Crystal record: TaFeCoPb (F-43m)

TaFeCoPb was derived from CrFeCoGa (F-43m) by replacing Ga by Pb, then replacing Cr by Ta.

Method
We optimised the atoms and lattice with plane-wave r2SCAN in our DFT code, keeping the symmetry. For comparison we relaxed it with the hybrid HSE06 (our DFT code) and PBEsol (our DFT code).

Computing times, on virtual CPUs of a shared AMD EPYC server
Method | k-points | One run
r2SCAN (our DFT code) | 10×10×10 | 44 s on 1 CPU
r2SCAN (VASP) | 10×10×10 | not given
PBEsol (our DFT code) | 10×10×10 | 29 s on 1 CPU
r2SCAN+rVV10 (our DFT code) | 10×10×10 | 26 s on 1 CPU
HSE06 (our DFT code) | 8×8×8 | 41 s on 6 CPUs
PBEsol+DMFT (w2dynamics) | 16×16×16 | not given
One run is the wall time to compute the 4-atom cell from scratch, at fixed geometry with those k-points, plus any analysis of its bands, orbitals and charges, which differs between methods. DMFT's k-points and times are for primitive cells, which can have fewer atoms, and one run covers its bands and all the iterations of its loop.

r2SCAN tends to overstate a metal's moments. HSE06 tends to make a metal's bands too wide and its moments too large, so a GGA is often nearer to measurement. The density of states is a broadened average over interpolated bands, and can be 20% or more from the value at the Fermi level itself. Bulk TaFeCoPb was computed with parallel spins. At its relaxed geometry under PBEsol, one antiparallel start ends about 45 meV per magnetic atom higher, and no other order was tried. That test may not hold for r2SCAN, which finds much larger moments.

Structure
Cubic, F-43m (No. 216), with a = 6.219 Å
Ta 4a (0, 0, 0)
Fe 4c (1/4, 1/4, 1/4)
Co 4d (1/4, 1/4, 3/4)
Pb 4b (0, 0, 1/2)

Stability
At 0 K, r2SCAN finds no imaginary vibration at the zone centre. In r2SCAN it is unstable against its elements.

Properties
Property | r2SCAN | HSE06 | PBEsol
Formation energy (eV/atom) | 0.278 | 0.289 | 0.193
Spin moment per atom (μB) | 0.53 | 0.67 | 0.50
Volume per atom (Å³) | 15.03 | 15.55 | 14.69
Bulk modulus (GPa) | n/a | 119 | 197
Density of states at E_F (states/eV per atom) | 0.45 | 0.58 | 0.31
Shear modulus (GPa) | n/a | 67 | 68

It has no band gap in r2SCAN, and the states at the Fermi level are mainly Fe d and Co d. It has none in HSE06 either. Local-orbital PBEsol in the program CP2K has no result, as it didn't converge within the allowed steps. r2SCAN-L in the program VASP has no result, as it failed a test of convergence. Dynamical mean-field theory (PBEsol+DMFT in w2dynamics; U = 7.3 eV and J = 0.88 eV on Co d; U = 6.6 eV and J = 0.82 eV on Fe d) describes the paramagnet at 600 K. Such results depend on U and J. The paramagnet is a bad metal, in which d electrons of Fe scatter too strongly to form quasiparticles, so it has no mass enhancement. It has unscreened d moments of up to 1.3 μB.